Crystal record: Y4S2TeSeH4 (C2/m)

Y4S2TeSeH4 was derived from La2STeH2 (P-3m1) by replacing 50% of the Te by Se in an ordered pattern, then replacing La by Y.

How was it computed?
Our DFT code relaxed the cell in r2SCAN, with our DFT code's soft PAW datasets, plane waves to 500 eV, Gaussian smearing of 0.02 eV. That geometry also served for the hybrid HSE06 (our DFT code). A copy was also relaxed with PBEsol (our DFT code).

Computing times, on virtual CPUs of a shared AMD EPYC server
Method | k-points | One run
r2SCAN (our DFT code) | 6×4×6 | 71 s on 1 CPU
PBEsol (our DFT code) | 6×4×6 | 45 s on 1 CPU
MN15-L (VASP) | 6×4×6 | not given
SCAN (VASP) | 6×4×6 | not given
HSE06 (our DFT code) | 3×2×3 | 47 s on 1 CPU
DD-r2SCANH (VASP) | 3×2×3 | not given
One run is the wall time to compute the 12-atom cell from scratch, at fixed geometry with those k-points, plus any analysis of its bands, orbitals and charges, which differs between methods. One run of DD-r2SCANH (VASP) leaves out the run for its permittivity.

Spin-orbit coupling is left out of the properties listed below, though the crystal holds Te. The formation energy's elemental references include the S8 molecule.

Where are the atoms?
The crystal is monoclinic, C2/m (No. 12), with a = 17.006 Å, b = 3.839 Å, c = 6.663 Å, β = 113.0°. Its sites are H 4i (0.1302, 0, 0.798), 4i (0.6304, 0, 0.298); S 4i (0.2496, 0, 0.248); Se 2a (0, 0, 0); Te 2d (0, 1/2, 1/2); Y 4i (0.3687, 0, 0.030), 4i (0.1354, 0, 0.465).

What is known of its stability?
At 0 K, r2SCAN finds no imaginary vibration at the zone centre.

What does the calculation predict?
Property | r2SCAN | HSE06 | PBEsol
Band gap (eV) | 2.30 | 2.72 | 1.75
Formation energy (eV/atom) | −1.615 | n/a | −1.482
Volume per atom (Å³) | 16.69 | n/a | 16.00
Mean static permittivity | 16.1 | n/a | 15.8
Bulk modulus (GPa) | n/a | n/a | 89
Harmonic-mean electron mass (m_e) | 0.321 | n/a | 0.264

In r2SCAN the gap is direct; the conduction edge is mainly Y d.